Relaxed structures: MgZnTe2

Films of MgZnTe2 with (11-20) faces were cut to different thicknesses. Each has the bulk's composition, and bare surfaces. Indices refer to the conventional cell of the ordered crystal (R3m). On the cubic axes of the simpler crystal in which Mg and Zn aren't told apart, (11-20) is of the type {110}. The in-plane lattice was held at the bulk's, and all atoms relaxed.

The (11-20) surface of MgZnTe2 (R3m), 4.4 Å film, relaxed in PBEsol (VASP):
8
Lattice="7.7124 0.0001 0 -2.5174 7.2046 0 0 0 15.2032" pbc="T T F"
Te 1.597 4.432 6.169
Te 6.586 0.68 6.379
Zn 3.691 5.47 7.259
Mg 1.074 2.026 7.365
Mg -0.185 5.628 7.838
Zn 4.95 1.868 7.944
Te 5.327 4.282 8.825
Te 2.855 0.83 9.035

The (11-20) surface of MgZnTe2 (R3m), 6.6 Å film, relaxed in PBEsol (VASP):
12
Lattice="7.7124 0.0001 0 -2.5174 7.2046 0 0 0 17.4064" pbc="T T F"
Te 1.406 4.56 6.249
Te 6.363 0.837 6.398
Mg 1.124 1.92 6.872
Zn 3.645 5.546 7.042
Te 2.838 0.831 8.703
Zn 5.385 1.658 8.703
Te 5.279 4.354 8.703
Mg 0.263 5.255 8.703
Zn 3.645 5.546 10.364
Mg 1.124 1.92 10.534
Te 6.363 0.837 11.008
Te 1.406 4.56 11.157

The (11-20) surface of MgZnTe2 (R3m), 8.8 Å film, relaxed in PBEsol (VASP):
16
Lattice="7.7124 0.0001 0 -2.5174 7.2046 0 0 0 19.6096" pbc="T T F"
Te 1.442 4.533 6.122
Te 6.348 0.836 6.431
Mg 1.043 2 7.075
Zn 3.591 5.551 7.108
Mg 0.174 5.33 8.435
Zn 5.285 1.713 8.644
Te 5.24 4.393 8.748
Te 2.773 0.86 8.855
Te 1.514 4.463 10.755
Te 6.499 0.79 10.862
Zn 4.026 5.316 10.965
Mg 1.432 1.728 11.175
Zn 4.85 1.949 12.501
Mg -0.216 5.602 12.535
Te 5.089 4.439 13.178
Te 2.7 0.93 13.488
